Relaxed structures: H6CdI2C2N2O2

One point defect at a time was put into H6CdI2C2N2O2: I vacancy; Ar interstitial. The perfect cell has 30 atoms. Its lattice was held, and the atoms relaxed.

H6CdI2C2N2O2 (P-1), relaxed in HSE06+D3 (VASP):
{"group": "P-1", "cell": {"a": 4.199, "b": 7.605, "c": 8.302, "alpha": 117.09, "beta": 95.85, "gamma": 95.04}, "sites": [["C", "2i", 0.1728, 0.805, 0.2726], ["Cd", "1a", 0, 0, 0], ["H", "2i", 0.1338, 0.8794, 0.5389], ["H", "2i", 0.2698, 0.6959, 0.156], ["H", "2i", 0.3265, 0.6733, 0.4219], ["I", "2i", 0.4306, 0.6957, 0.8176], ["N", "2i", 0.2162, 0.7861, 0.4225], ["O", "2i", 0.0335, 0.9374, 0.2589]]}

A neutral I vacancy in H6CdI2C2N2O2 (P-1), 30-atom cell, spin-polarized, relaxed in HSE06+D3 (VASP):
29
Lattice="-3.7142 -7.4825 0.2788 0.7881 3.6502 -7.4142 8.394 -0.2098 -0.1693" pbc="T T T"
Cd 4.922 -3.72 -7.045
H 6.333 0.35 -6.512
I -0.901 -2.679 -6.203
H 1.758 1.069 -5.938
I 2.965 -2.149 -5.841
O 5.123 1.809 -5.771
C 5.814 0.778 -5.647
O 8.743 2.165 -5.427
C 1.106 1.398 -5.12
H 6.53 -0.716 -4.51
N 5.993 0.137 -4.514
H 0.684 -4.835 -3.971
H 1.827 -0.099 -3.985
N 1.191 0.682 -4.015
H 4.166 -4.549 -3.726
H 5.507 0.42 -3.661
H 0.632 0.923 -3.194
N 0.271 -4.518 -3.091
H -0.169 -3.611 -3.048
N 3.775 -4.181 -2.856
H 3.388 -3.251 -2.854
O 0.714 -6.451 -1.998
C 0.225 -5.305 -2.036
O 4.298 -6.024 -1.656
C 3.809 -4.881 -1.745
I 6.84 -1.949 -1.513
H -0.285 -4.886 -1.16
H 3.362 -4.399 -0.867
Cd 3.922 -0.747 -0.558

A neutral I vacancy in H6CdI2C2N2O2 (P-1), 30-atom cell, spin-polarized, relaxed in rev-vdW-DF2 (VASP):
29
Lattice="-3.6957 -7.4081 0.3666 0.8375 3.6746 -7.4158 8.3895 -0.2266 -0.2336" pbc="T T T"
Cd 4.982 -3.658 -7.018
H 6.378 0.349 -6.573
I -0.838 -2.564 -6.113
H 1.8 1.1 -5.945
I 2.993 -2.095 -5.807
O 5.178 1.835 -5.803
C 5.869 0.784 -5.692
O 8.752 2.18 -5.485
C 1.139 1.426 -5.117
H 6.58 -0.735 -4.552
N 6.054 0.14 -4.55
H 1.875 -0.08 -3.972
N 1.229 0.708 -4.003
H 0.749 -4.755 -3.941
H 4.181 -4.488 -3.7
H 5.564 0.433 -3.687
H 0.653 0.948 -3.176
N 0.319 -4.429 -3.057
H -0.147 -3.522 -3.025
N 3.761 -4.129 -2.824
H 3.357 -3.193 -2.82
C 0.283 -5.214 -1.988
O 0.805 -6.36 -1.947
C 3.787 -4.846 -1.712
O 4.303 -5.994 -1.633
I 6.817 -1.993 -1.582
H -0.245 -4.802 -1.106
H 3.31 -4.383 -0.826
Cd 3.987 -0.703 -0.578

A neutral Ar interstitial in H6CdI2C2N2O2 (P-1), 30-atom cell, relaxed in HSE06+D3 (VASP):
31
Lattice="-3.7142 -7.4825 0.2788 0.7881 3.6502 -7.4142 8.394 -0.2098 -0.1693" pbc="T T T"
Cd 1.676 -3.725 -7.129
Cd -2.786 -3.635 -7.08
H 1.051 0.794 -6.381
I -0.729 -1.861 -6.299
H 6.387 0.746 -6.315
I 3.592 -2.035 -5.932
C 6.004 1.199 -5.394
C 0.904 1.286 -5.417
O 5.608 2.381 -5.38
O 0.816 2.536 -5.34
H 0.896 -0.495 -4.521
H 6.335 -0.535 -4.44
N 0.846 0.499 -4.375
N 6.008 0.414 -4.34
H 0.44 -5.09 -4.034
H -1.263 -4.861 -3.77
H 4.506 -4.403 -3.779
N -0.38 -5.218 -3.437
H 5.647 0.719 -3.436
H 0.596 0.862 -3.448
Ar 1.016 -2.608 -3.35
N 4.148 -4.135 -2.865
H 3.733 -3.225 -2.749
C -0.284 -5.773 -2.254
O 0.787 -6.204 -1.773
O 4.722 -6.078 -1.847
C 4.231 -4.928 -1.823
H -1.215 -5.84 -1.685
I 6.611 -1.672 -1.379
H 3.825 -4.52 -0.893
I 2.495 -1.681 -0.536

A neutral Ar interstitial in H6CdI2C2N2O2 (P-1), 30-atom cell, relaxed in rev-vdW-DF2 (VASP):
31
Lattice="-3.6957 -7.4081 0.3666 0.8375 3.6746 -7.4158 8.3895 -0.2266 -0.2336" pbc="T T T"
Cd 1.735 -3.64 -7.05
Cd -2.749 -3.548 -7.016
H 6.454 0.783 -6.353
H 1.03 0.851 -6.422
I -0.669 -1.765 -6.298
I 3.66 -1.927 -5.862
C 6.076 1.231 -5.415
C 0.925 1.335 -5.436
O 5.685 2.43 -5.379
O 0.834 2.597 -5.334
H 0.977 -0.469 -4.552
H 6.394 -0.533 -4.472
N 6.078 0.431 -4.36
N 0.922 0.534 -4.391
H 0.526 -4.99 -3.971
H 4.508 -4.333 -3.761
H -1.207 -4.774 -3.728
N -0.316 -5.14 -3.387
H 5.703 0.731 -3.445
H 0.669 0.89 -3.446
Ar 1.015 -2.511 -3.334
N 4.124 -4.087 -2.837
H 3.698 -3.169 -2.706
C -0.233 -5.721 -2.206
O 4.721 -6.056 -1.842
C 4.21 -4.898 -1.799
O 0.852 -6.15 -1.713
H -1.179 -5.812 -1.645
I 6.572 -1.725 -1.44
H 3.789 -4.509 -0.856
I 2.487 -1.744 -0.463

A neutral Ar interstitial in H6CdI2C2N2O2 (P-1), 30-atom cell, relaxed in r2SCAN+D3(BJ) (VASP):
31
Lattice="-3.6994 -7.3563 0.3339 0.8425 3.6164 -7.3696 8.3597 -0.207 -0.2332" pbc="T T T"
Cd -2.748 -3.558 -7
Cd 1.717 -3.617 -7.034
H 1.046 0.785 -6.367
I -0.672 -1.776 -6.271
H 6.421 0.764 -6.31
I 3.651 -1.913 -5.853
C 6.058 1.228 -5.385
C 0.92 1.278 -5.399
O 5.678 2.423 -5.367
O 0.818 2.534 -5.318
H 0.967 -0.498 -4.492
H 6.368 -0.507 -4.417
N 0.905 0.497 -4.347
N 6.065 0.452 -4.321
H 0.499 -4.976 -3.99
H -1.221 -4.786 -3.771
H 4.46 -4.326 -3.776
N -0.338 -5.137 -3.423
H 5.701 0.766 -3.417
H 0.643 0.861 -3.419
Ar 1.036 -2.55 -3.333
N 4.109 -4.056 -2.857
H 3.722 -3.13 -2.732
C -0.26 -5.691 -2.233
O 4.668 -6.014 -1.847
C 4.202 -4.844 -1.81
O 0.819 -6.088 -1.721
H -1.205 -5.788 -1.689
I 6.541 -1.697 -1.445
H 3.829 -4.426 -0.87
I 2.471 -1.714 -0.479
